Relaxed structures: Cu3N

In Cu3N, one N atom in 8 was replaced by F, Cl or Ge. All runs used one cell of 32 atoms, in which the atoms and the lattice relaxed.

Cu3N (Pm-3m), relaxed in HSEsol:
{"group": "Pm-3m", "cell": {"a": 3.772}, "sites": [["Cu", "3c", 0, 0.5, 0.5], ["N", "1b", 0.5, 0.5, 0.5]]}

F substituting for N in Cu3N (Pm-3m), 1 in 8, relaxed in r2SCAN:
{"group": "R3m", "cell": {"a": 10.612, "c": 13.085}, "sites": [["Cu", "9b", 0.0806, 0.1613, 0.6858], ["Cu", "9b", 0.0835, 0.1671, 0.1722], ["Cu", "9b", 0.1547, 0.0774, 0.8394], ["Cu", "9b", 0.1675, 0.0838, 0.3378], ["Cu", "18c", 0.0032, 0.2566, 0.5037], ["Cu", "18c", 0.0852, 0.4183, 0.6711], ["F", "3a", 0, 0, 0.5551], ["N", "3a", 0, 0, 0.2553], ["N", "9b", 0.001, 0.5005, 0.2564], ["N", "9b", 0.1669, 0.3337, 0.0888]]}

F substituting for N in Cu3N (Pm-3m), 1 in 8, relaxed in PBEsol:
{"group": "R3m", "cell": {"a": 10.549, "c": 13.018}, "sites": [["Cu", "9b", 0.0809, 0.1617, 0.6862], ["Cu", "9b", 0.0835, 0.167, 0.1722], ["Cu", "9b", 0.1553, 0.0776, 0.8403], ["Cu", "9b", 0.1676, 0.0838, 0.3377], ["Cu", "18c", 0.0036, 0.2572, 0.5033], ["Cu", "18c", 0.0855, 0.4188, 0.671], ["F", "3a", 0, 0, 0.5538], ["N", "3a", 0, 0, 0.2553], ["N", "9b", 0.0023, 0.5011, 0.2568], ["N", "9b", 0.1669, 0.3338, 0.0888]]}

F substituting for N in Cu3N (Pm-3m), 1 in 8, relaxed in r2SCAN+rVV10:
{"group": "R3m", "cell": {"a": 10.571, "c": 13.042}, "sites": [["Cu", "9b", 0.0804, 0.1608, 0.6858], ["Cu", "9b", 0.0835, 0.1671, 0.1722], ["Cu", "9b", 0.1549, 0.0775, 0.8395], ["Cu", "9b", 0.1675, 0.0838, 0.3377], ["Cu", "18c", 0.0032, 0.2565, 0.5038], ["Cu", "18c", 0.0852, 0.4183, 0.6712], ["F", "3a", 0, 0, 0.5531], ["N", "3a", 0, 0, 0.2553], ["N", "9b", 0.0015, 0.5008, 0.2567], ["N", "9b", 0.1669, 0.3338, 0.0888]]}

F substituting for N in Cu3N (Pm-3m), 1 in 8, relaxed in HSEsol:
{"group": "R3m", "cell": {"a": 10.592, "c": 13.006}, "sites": [["Cu", "9b", 0.0807, 0.1613, 0.6819], ["Cu", "9b", 0.0834, 0.1667, 0.1728], ["Cu", "9b", 0.1553, 0.0777, 0.8386], ["Cu", "9b", 0.1675, 0.0837, 0.3387], ["Cu", "18c", 0.0024, 0.2553, 0.5047], ["Cu", "18c", 0.085, 0.418, 0.6718], ["F", "3a", 0, 0, 0.555], ["N", "3a", 0, 0, 0.2561], ["N", "9b", 0.0002, 0.5001, 0.7559], ["N", "9b", 0.1675, 0.3351, 0.589]]}

F substituting for N in Cu3N (Pm-3m), 1 in 8, relaxed in HSE06:
{"group": "R3m", "cell": {"a": 10.727, "c": 13.158}, "sites": [["Cu", "9b", 0.0809, 0.1619, 0.6816], ["Cu", "9b", 0.0833, 0.1667, 0.1728], ["Cu", "9b", 0.1553, 0.0776, 0.8387], ["Cu", "9b", 0.1675, 0.0838, 0.3387], ["Cu", "18c", 0.0024, 0.2555, 0.5047], ["Cu", "18c", 0.0852, 0.4182, 0.6718], ["F", "3a", 0, 0, 0.5557], ["N", "3a", 0, 0, 0.2562], ["N", "9b", 0.0003, 0.5001, 0.7559], ["N", "9b", 0.1678, 0.3356, 0.5889]]}

Cl substituting for N in Cu3N (Pm-3m), 1 in 8, relaxed in r2SCAN:
{"group": "R3m", "cell": {"a": 10.689, "c": 13.112}, "sites": [["Cl", "3a", 0, 0, 0.4479], ["Cu", "9b", 0.0754, 0.1508, 0.1554], ["Cu", "9b", 0.0851, 0.1702, 0.6618], ["Cu", "9b", 0.1664, 0.0832, 0.8254], ["Cu", "9b", 0.1735, 0.0867, 0.3042], ["Cu", "18c", 0.0713, 0.3977, 0.1648], ["Cu", "18c", 0.0901, 0.4221, 0.6616], ["N", "3a", 0, 0, 0.7416], ["N", "9b", 0.004, 0.502, 0.7432], ["N", "9b", 0.167, 0.334, 0.5756]]}

Cl substituting for N in Cu3N (Pm-3m), 1 in 8, relaxed in PBEsol:
{"group": "R3m", "cell": {"a": 10.613, "c": 13.036}, "sites": [["Cl", "3a", 0, 0, 0.4458], ["Cu", "9b", 0.0756, 0.1513, 0.1543], ["Cu", "9b", 0.0848, 0.1695, 0.6612], ["Cu", "9b", 0.1666, 0.0833, 0.8253], ["Cu", "9b", 0.1734, 0.0867, 0.3039], ["Cu", "18c", 0.0716, 0.3968, 0.166], ["Cu", "18c", 0.0904, 0.4221, 0.6619], ["N", "3a", 0, 0, 0.7417], ["N", "9b", 0.002, 0.501, 0.7427], ["N", "9b", 0.1668, 0.3337, 0.5755]]}

Cl substituting for N in Cu3N (Pm-3m), 1 in 8, relaxed in r2SCAN+rVV10:
{"group": "R3m", "cell": {"a": 10.643, "c": 13.07}, "sites": [["Cl", "3a", 0, 0, 0.4501], ["Cu", "9b", 0.0755, 0.151, 0.1553], ["Cu", "9b", 0.0852, 0.1704, 0.662], ["Cu", "9b", 0.1663, 0.0832, 0.8254], ["Cu", "9b", 0.1721, 0.0861, 0.3044], ["Cu", "18c", 0.0711, 0.3974, 0.1647], ["Cu", "18c", 0.0899, 0.422, 0.6614], ["N", "3a", 0, 0, 0.7415], ["N", "9b", 0.0032, 0.5016, 0.7428], ["N", "9b", 0.167, 0.334, 0.5755]]}

Cl substituting for N in Cu3N (Pm-3m), 1 in 8, relaxed in HSEsol:
{"group": "R3m", "cell": {"a": 10.662, "c": 13.04}, "sites": [["Cl", "3a", 0, 0, 0.4559], ["Cu", "9b", 0.0761, 0.1522, 0.1562], ["Cu", "9b", 0.0852, 0.1704, 0.6613], ["Cu", "9b", 0.1656, 0.0828, 0.8253], ["Cu", "9b", 0.1677, 0.0839, 0.3107], ["Cu", "18c", 0.0734, 0.4024, 0.1618], ["Cu", "18c", 0.0885, 0.4213, 0.6601], ["N", "3a", 0, 0, 0.7411], ["N", "9b", 0.0054, 0.5027, 0.7429], ["N", "9b", 0.1675, 0.335, 0.5754]]}

Cl substituting for N in Cu3N (Pm-3m), 1 in 8, relaxed in HSE06:
{"group": "R3m", "cell": {"a": 10.799, "c": 13.197}, "sites": [["Cl", "3a", 0, 0, 0.4553], ["Cu", "9b", 0.0761, 0.1521, 0.1562], ["Cu", "9b", 0.0852, 0.1704, 0.6612], ["Cu", "9b", 0.1656, 0.0828, 0.8253], ["Cu", "9b", 0.1687, 0.0844, 0.3108], ["Cu", "18c", 0.0734, 0.4025, 0.1618], ["Cu", "18c", 0.0887, 0.4214, 0.6602], ["N", "3a", 0, 0, 0.7411], ["N", "9b", 0.006, 0.503, 0.743], ["N", "9b", 0.1676, 0.3352, 0.5754]]}

Ge substituting for N in Cu3N (Pm-3m), 1 in 8, relaxed in r2SCAN:
32
Lattice="7.5674 -0.0396 0.042 -0.0398 7.5909 0.0398 0.042 0.0396 7.5674" pbc="T T T"
Cu 1.753 1.796 0.043
Cu 5.512 1.929 0.123
Cu 1.822 5.689 0.125
Cu 5.534 5.815 0.142
Cu 3.594 0.044 0.202
Cu 7.544 1.978 1.733
Cu 1.976 3.441 1.821
Cu 5.648 0.073 1.973
Ge 1.761 0.521 2.035
Cu 3.754 1.796 2.043
N 5.675 1.999 2.026
Cu 5.602 3.869 2.002
N 1.817 5.279 1.979
Cu 7.536 5.627 2.017
Cu 3.672 5.689 1.975
N 5.619 5.763 2.039
Cu 2.106 2.018 3.82
Cu 1.822 5.666 3.827
Cu 5.603 1.99 3.899
Cu 5.589 5.801 3.916
Cu 1.866 0.113 5.716
N 1.813 2.038 5.689
N 1.8 5.803 5.745
Cu 5.581 0.103 5.825
N 5.622 2.008 5.784
Cu 7.507 1.99 5.803
Cu 1.836 3.909 5.762
Cu 5.593 3.897 5.813
N 5.602 5.786 5.804
Cu 7.49 5.801 5.817
Cu 3.696 5.855 5.83
Cu 3.716 1.969 5.852

Ge substituting for N in Cu3N (Pm-3m), 1 in 8, relaxed in PBEsol:
32
Lattice="7.4839 -0.0553 0.0365 -0.0553 7.5682 0.0553 0.0365 0.0553 7.4839" pbc="T T T"
Cu 1.864 1.833 0.077
Cu 5.528 1.891 0.099
Cu 3.598 0.017 0.154
Cu 1.753 5.72 0.162
Cu 5.443 5.765 0.152
Cu 1.981 3.514 1.771
Cu 5.554 0.057 1.94
Cu 3.675 1.833 1.888
Cu 0.043 2.059 1.905
Ge 1.748 0.358 2.005
N 5.624 1.968 1.977
Cu 5.49 3.834 1.967
N 1.74 5.313 2.012
Cu 3.59 5.72 1.999
N 5.509 5.721 2.03
Cu 7.399 5.663 2.024
Cu 1.847 2.059 3.709
Cu 5.582 1.952 3.827
Cu 1.765 5.718 3.837
Cu 5.497 5.764 3.887
N 1.812 2.023 5.612
Cu 1.849 0.112 5.682
Cu 5.523 0.085 5.75
Cu 3.689 1.947 5.708
N 5.577 1.988 5.696
Cu 7.446 1.952 5.691
Cu 1.821 3.889 5.746
Cu 5.529 3.867 5.744
N 1.759 5.776 5.727
N 5.522 5.746 5.751
Cu 3.637 5.82 5.793
Cu 7.386 5.764 5.776

Ge substituting for N in Cu3N (Pm-3m), 1 in 8, relaxed in r2SCAN+rVV10:
32
Lattice="7.5246 -0.0562 0.0339 -0.0565 7.5643 0.0565 0.0339 0.0562 7.5246" pbc="T T T"
Cu 1.737 1.754 0.056
Cu 5.494 1.915 0.123
Cu 1.792 5.677 0.135
Cu 5.492 5.78 0.149
Cu 3.59 0.032 0.181
Cu -0.006 2.036 1.75
Cu 1.993 3.433 1.778
Cu 5.623 0.067 1.955
Ge 1.733 0.459 2.038
Cu 3.715 1.754 2.034
N 5.637 1.984 2.011
Cu 5.547 3.848 1.991
N 1.791 5.256 1.98
Cu 7.479 5.614 2.012
Cu 3.636 5.677 1.979
N 5.572 5.735 2.035
Cu 2.022 2.036 3.778
Cu 1.793 5.67 3.817
Cu 5.573 1.98 3.874
Cu 5.541 5.776 3.902
Cu 1.85 0.123 5.672
N 1.794 2.04 5.659
Cu 1.814 3.904 5.748
N 1.77 5.792 5.724
Cu 5.541 0.106 5.788
Cu 3.682 1.972 5.802
N 5.579 2.005 5.751
Cu 7.456 1.98 5.756
Cu 5.546 3.886 5.784
Cu 3.656 5.836 5.804
N 5.55 5.768 5.779
Cu 7.427 5.776 5.788

Ge substituting for N in Cu3N (Pm-3m), 1 in 8, relaxed in HSE06:
32
Lattice="7.6576 0.0482 0.0678 0.0486 7.6149 -0.0486 0.0678 -0.0482 7.6576" pbc="T T T"
Cu 1.741 1.987 0.02
Cu 1.92 5.689 0.04
Cu 5.648 2.033 0.124
Cu 5.693 5.877 0.081
Cu 3.676 0.154 0.178
Ge 1.982 0.546 1.872
Cu 7.639 1.756 1.89
N 1.927 5.359 1.928
Cu 0.055 5.714 1.916
Cu 3.815 5.689 1.934
Cu 5.662 0.114 2.023
N 5.768 2.052 2.044
Cu 5.8 3.927 2.014
N 5.767 5.826 1.992
Cu 3.834 1.987 2.113
Cu 1.761 3.482 2.094
Cu 1.939 5.714 3.8
Cu 2.032 1.708 3.873
Cu 5.749 2.02 3.944
Cu 5.75 5.836 3.899
N 1.878 2.004 5.744
Cu 1.908 3.878 5.712
N 1.93 5.778 5.745
Cu 1.899 0.066 5.85
Cu 7.636 2.02 5.831
Cu 3.842 5.829 5.819
N 5.765 5.809 5.815
Cu 7.681 5.836 5.83
Cu 5.676 0.102 5.903
Cu 3.798 1.985 5.864
N 5.72 2.005 5.859
Cu 5.728 3.908 5.852
